Relaxed structures: Ta2V3Ni

In Ta2V3Ni, one Ta atom in 8 was replaced by Mn, Nb or Mo. All runs used one cell of 24 atoms, in which the atoms and the lattice relaxed.

Ta2V3Ni (R-3m), relaxed in PBEsol:
{"group": "R-3m", "cell": {"a": 4.865, "c": 12.368}, "sites": [["Ni", "3a", 0, 0, 0], ["Ta", "6c", 0, 0, 0.3721], ["V", "9d", 0, 0.5, 0.5]]}

Mn substituting for Ta in Ta2V3Ni (R-3m), 1 in 8, spin-polarized, relaxed in PBEsol:
{"group": "R3m", "cell": {"a": 9.675, "c": 12.335}, "sites": [["Mn", "3a", 0, 0, 0.6285], ["Ni", "3a", 0, 0, 0.9988], ["Ni", "9b", 0.1671, 0.3342, 0.3338], ["Ta", "3a", 0, 0, 0.3714], ["Ta", "9b", 0.002, 0.501, 0.6282], ["Ta", "9b", 0.0043, 0.5022, 0.3717], ["V", "9b", 0.0836, 0.1672, 0.1655], ["V", "9b", 0.1685, 0.0842, 0.8318], ["V", "18c", 0.085, 0.4174, 0.1681]]}

Nb substituting for Ta in Ta2V3Ni (R-3m), 1 in 8, relaxed in PBEsol:
{"group": "R3m", "cell": {"a": 9.729, "c": 12.377}, "sites": [["Nb", "3a", 0, 0, 0.6278], ["Ni", "3a", 0, 0, 0], ["Ni", "9b", 0.0007, 0.5004, 0.0001], ["Ta", "3a", 0, 0, 0.3713], ["Ta", "9b", 0.0002, 0.5001, 0.6279], ["Ta", "9b", 0.0003, 0.5001, 0.3722], ["V", "9b", 0.0832, 0.1663, 0.1666], ["V", "9b", 0.1671, 0.0836, 0.8337], ["V", "18c", 0.0833, 0.4163, 0.1666]]}

Mo substituting for Ta in Ta2V3Ni (R-3m), 1 in 8, relaxed in PBEsol:
{"group": "R3m", "cell": {"a": 9.695, "c": 12.366}, "sites": [["Mo", "3a", 0, 0, 0.627], ["Ni", "3a", 0, 0, 0.9997], ["Ni", "9b", 0.0005, 0.5002, 0.0006], ["Ta", "3a", 0, 0, 0.37], ["Ta", "9b", 0.001, 0.5005, 0.6279], ["Ta", "9b", 0.0049, 0.5024, 0.3717], ["V", "9b", 0.0832, 0.1665, 0.1661], ["V", "9b", 0.1681, 0.084, 0.8334], ["V", "18c", 0.0856, 0.4179, 0.1674]]}
